Computed properties of Na2NbNO6 (R32)

The starting structure is that of LiNO3 (R-3c), with Li replaced by Na and half of the N replaced by Nb in one ordered arrangement.

The geometry is from PBEsol (Quantum ESPRESSO, 40 Ry cutoff) under symmetry constraints. Single-point runs followed with the hybrid PBE0 (VASP).

Computing times, on virtual CPUs of a shared server
Method | k-points | One run
PBEsol (Quantum ESPRESSO) | 6×6×6 | 3.6 min on 2 CPUs
r2SCAN (VASP) | 6×6×6 | not given
PBE0 (VASP) | 3×3×3 | not given
One run is the wall time to compute the 10-atom cell from scratch, at fixed geometry with those k-points, plus any analysis of its bands, orbitals and charges, which differs between methods.

A machine-learned potential finds that this structure, once disturbed, distorts and gains at least 181 meV per atom. The PBE0 k-mesh misses a band edge, which was reached by a step of 0.14 eV along the PBEsol bands.

The crystal is trigonal (R32). Its primitive cell in JSON:
{"lattice_angstrom": [[2.7902, 1.6109, 5.3624], [-2.7902, 1.6109, 5.3624], [0.0, -3.2218, 5.3624]], "species": ["N", "O", "O", "O", "O", "O", "O", "Na", "Na", "Nb"], "fractional": [[0.5, 0.5, 0.5], [0.3203, 0.6797, 0.0], [0.0, 0.3203, 0.6797], [0.6797, 0.0, 0.3203], [0.2736, 0.7264, 0.5], [0.5, 0.2736, 0.7264], [0.7264, 0.5, 0.2736], [0.7441, 0.7441, 0.7441], [0.2559, 0.2559, 0.2559], [0.0, 0.0, 0.0]]}

Property | Method and value
Band gap (eV) | PBEsol gives 1.89, PBE0 gives 4.17
Formation energy (eV/atom) | PBEsol gives −1.415
Volume per atom (Å³) | PBEsol gives 14.46

In PBEsol the gap is indirect; the valence edge is mainly O p; the conduction edge is mainly Nb d and Nb s. RevPBE in the program VASP disagrees on the volume per atom, giving 17.12 Å³. Local-orbital PBE in the program CP2K disagrees on the volume per atom, giving 15.53 Å³.

At 0 K, the machine-learned potential MACE-MPA-0+D3(BJ) finds it unstable against strain.